Relaxed structures: Ag3Pb3AuSb

In Ag3Pb3AuSb, one Sb atom in 4 was replaced by Zn or Bi. All runs used one cell of 32 atoms, in which the atoms and the lattice relaxed.

Ag3Pb3AuSb (Pmm2), relaxed in PBEsol:
{"group": "Pmm2", "cell": {"a": 4.492, "b": 9.209, "c": 4.566}, "sites": [["Ag", "1c", 0.5, 0, 0.7631], ["Ag", "2g", 0, 0.1866, 0.8338], ["Au", "1a", 0, 0, 0.3456], ["Pb", "1b", 0, 0.5, 0.0704], ["Pb", "2h", 0.5, 0.2146, 0.2706], ["Sb", "1d", 0.5, 0.5, 0.612]]}

Zn substituting for Sb in Ag3Pb3AuSb (Pmm2), 1 in 4, relaxed in PBEsol:
{"group": "Fmm2", "cell": {"a": 17.503, "b": 18.568, "c": 8.937}, "sites": [["Ag", "8b", 0.25, 0.25, 0.4945], ["Ag", "8c", 0, 0.2426, 0.9805], ["Ag", "16e", 0.1239, 0.1545, 0.472], ["Ag", "16e", 0.1255, 0.1455, 0.9759], ["Au", "16e", 0.1233, 0.2494, 0.7183], ["Pb", "8c", 0, 0.1383, 0.2411], ["Pb", "8c", 0, 0.1396, 0.7221], ["Pb", "8d", 0.1206, 0, 0.7811], ["Pb", "8d", 0.125, 0, 0.3542], ["Pb", "16e", 0.2495, 0.1413, 0.2424], ["Sb", "4a", 0, 0, 0.0523], ["Sb", "8d", 0.2262, 0, 0.057], ["Zn", "4a", 0, 0, 0.5521]]}

Bi substituting for Sb in Ag3Pb3AuSb (Pmm2), 1 in 4, relaxed in PBEsol:
{"group": "Fmm2", "cell": {"a": 18.045, "b": 18.332, "c": 9.156}, "sites": [["Ag", "8b", 0.25, 0.25, 0.2555], ["Ag", "8c", 0, 0.2488, 0.7531], ["Ag", "16e", 0.125, 0.1554, 0.79], ["Ag", "16e", 0.1253, 0.1576, 0.2899], ["Au", "16e", 0.1247, 0.25, 0.546], ["Bi", "4a", 0, 0, 0.6903], ["Pb", "8c", 0, 0.1428, 0.0083], ["Pb", "8c", 0, 0.1431, 0.5035], ["Pb", "8d", 0.1256, 0, 0.4103], ["Pb", "8d", 0.1281, 0, 0.9263], ["Pb", "16e", 0.2497, 0.1432, 0.5098], ["Sb", "4a", 0, 0, 0.183], ["Sb", "8d", 0.2473, 0, 0.685]]}
